Relaxed structures: RuCo2

In RuCo2, a fraction x of the Co atoms was replaced by Rh. Every composition used one cell of 6 atoms with 4 of these sites, and the atoms and the lattice relaxed.

RuRh2 (P-3m1), relaxed in PBEsol (VASP):
{"group": "P-3m1", "cell": {"a": 2.666, "c": 6.55}, "sites": [["Rh", "2d", "1/3", "2/3", 0.3285], ["Ru", "1a", 0, 0, 0]]}
